Relaxed structures: TiPd9Al2

One point defect at a time was put into TiPd9Al2: Pd-on-Al antisite; Ti vacancy; Pd vacancy (site 2 of 4). The perfect cell has 48 atoms. Its lattice was held, and the atoms relaxed.

A neutral Pd-on-Al antisite in TiPd9Al2 (P4/mmm), 48-atom cell, relaxed in r2SCAN:
{"group": "I4mm", "cell": {"a": 7.783, "c": 23.137}, "sites": [["Al", "2a", 0, 0, 0.3302], ["Al", "2a", 0, 0, 0.6689], ["Al", "2a", 0, 0, 0.8318], ["Al", "4b", 0, 0.5, 0.1692], ["Al", "4b", 0, 0.5, 0.3315], ["Pd", "2a", 0, 0, 0.1678], ["Pd", "8c", 0.2476, 0.2476, 0.8342], ["Pd", "8c", 0.2477, 0.2477, 0.6662], ["Pd", "8c", 0.2487, 0.2487, 0.4996], ["Pd", "8d", 0, 0.249, 0.75], ["Pd", "8d", 0, 0.2496, 0.9174], ["Pd", "8d", 0, 0.2496, 0.4161], ["Pd", "8d", 0, 0.2496, 0.5827], ["Pd", "8d", 0, 0.2526, 0.082], ["Pd", "8d", 0, 0.2535, 0.252], ["Ti", "2a", 0, 0, 0.0008], ["Ti", "2a", 0, 0, 0.4995], ["Ti", "4b", 0, 0.5, 0.4994]]}

A neutral Pd-on-Al antisite in TiPd9Al2 (P4/mmm), 48-atom cell, relaxed in PBEsol:
{"group": "I4mm", "cell": {"a": 7.729, "c": 23.022}, "sites": [["Al", "2a", 0, 0, 0.3306], ["Al", "2a", 0, 0, 0.6687], ["Al", "2a", 0, 0, 0.8319], ["Al", "4b", 0, 0.5, 0.1688], ["Al", "4b", 0, 0.5, 0.3316], ["Pd", "2a", 0, 0, 0.1676], ["Pd", "8c", 0.2482, 0.2482, 0.6663], ["Pd", "8c", 0.2485, 0.2485, 0.8341], ["Pd", "8c", 0.2492, 0.2492, 0.4997], ["Pd", "8d", 0, 0.2492, 0.7501], ["Pd", "8d", 0, 0.2496, 0.4165], ["Pd", "8d", 0, 0.2496, 0.9173], ["Pd", "8d", 0, 0.2498, 0.5826], ["Pd", "8d", 0, 0.2521, 0.0821], ["Pd", "8d", 0, 0.2528, 0.2515], ["Ti", "2a", 0, 0, 0.0009], ["Ti", "2a", 0, 0, 0.4998], ["Ti", "4b", 0, 0.5, 0.4995]]}

A neutral Ti vacancy in TiPd9Al2 (P4/mmm), 48-atom cell, relaxed in r2SCAN:
{"group": "I4/mmm", "cell": {"a": 7.783, "c": 23.137}, "sites": [["Al", "4e", 0, 0, 0.167], ["Al", "4e", 0, 0, 0.3214], ["Al", "8g", 0, 0.5, 0.1663], ["Pd", "8h", 0.2184, 0.2184, 0], ["Pd", "16m", 0.2212, 0.2212, 0.3338], ["Pd", "16n", 0, 0.251, 0.4259], ["Pd", "16n", 0, 0.253, 0.2398], ["Pd", "16n", 0, 0.2542, 0.0934], ["Ti", "2b", 0, 0, 0.5], ["Ti", "4c", 0, 0.5, 0]]}

A neutral Ti vacancy in TiPd9Al2 (P4/mmm), 48-atom cell, relaxed in PBEsol:
{"group": "I4/mmm", "cell": {"a": 7.729, "c": 23.022}, "sites": [["Al", "4e", 0, 0, 0.1668], ["Al", "4e", 0, 0, 0.3292], ["Al", "8g", 0, 0.5, 0.1666], ["Pd", "8h", 0.2339, 0.2339, 0], ["Pd", "16m", 0.2335, 0.2335, 0.3336], ["Pd", "16n", 0, 0.2498, 0.4218], ["Pd", "16n", 0, 0.2511, 0.2442], ["Pd", "16n", 0, 0.2529, 0.0888], ["Ti", "2b", 0, 0, 0.5], ["Ti", "4c", 0, 0.5, 0]]}

A neutral Pd vacancy (site 2 of 4) in TiPd9Al2 (P4/mmm), 48-atom cell, relaxed in r2SCAN:
{"group": "Immm", "cell": {"a": 7.783, "b": 7.783, "c": 23.137}, "sites": [["Al", "8m", 0.241, 0.5, 0.4183], ["Al", "8m", 0.2492, 0.5, 0.0794], ["Pd", "2b", 0, 0.5, 0.5], ["Pd", "2c", 0, 0, 0.5], ["Pd", "2d", 0, 0.5, 0], ["Pd", "4i", 0, 0, 0.1742], ["Pd", "4i", 0, 0, 0.3298], ["Pd", "4j", 0, 0.5, 0.1551], ["Pd", "4j", 0, 0.5, 0.3361], ["Pd", "8l", 0, 0.2104, 0.0804], ["Pd", "8l", 0, 0.2434, 0.4165], ["Pd", "8l", 0, 0.2664, 0.2495], ["Pd", "8n", 0.2478, 0.2446, 0], ["Pd", "16o", 0.2487, 0.2506, 0.1661], ["Ti", "8m", 0.2498, 0, 0.2508]]}

A neutral Pd vacancy (site 2 of 4) in TiPd9Al2 (P4/mmm), 48-atom cell, relaxed in PBEsol:
{"group": "Immm", "cell": {"a": 7.729, "b": 7.729, "c": 23.022}, "sites": [["Al", "8m", 0.2463, 0, 0.0814], ["Al", "8m", 0.2477, 0, 0.4198], ["Pd", "2a", 0, 0, 0], ["Pd", "2c", 0, 0, 0.5], ["Pd", "2d", 0, 0.5, 0], ["Pd", "4i", 0, 0, 0.165], ["Pd", "4i", 0, 0, 0.339], ["Pd", "4j", 0, 0.5, 0.1685], ["Pd", "4j", 0, 0.5, 0.3288], ["Pd", "8l", 0, 0.2412, 0.2501], ["Pd", "8l", 0, 0.2541, 0.0832], ["Pd", "8l", 0, 0.2745, 0.4187], ["Pd", "8n", 0.2471, 0.2565, 0.5], ["Pd", "16o", 0.2491, 0.2497, 0.3337], ["Ti", "8m", 0.2499, 0, 0.2505]]}
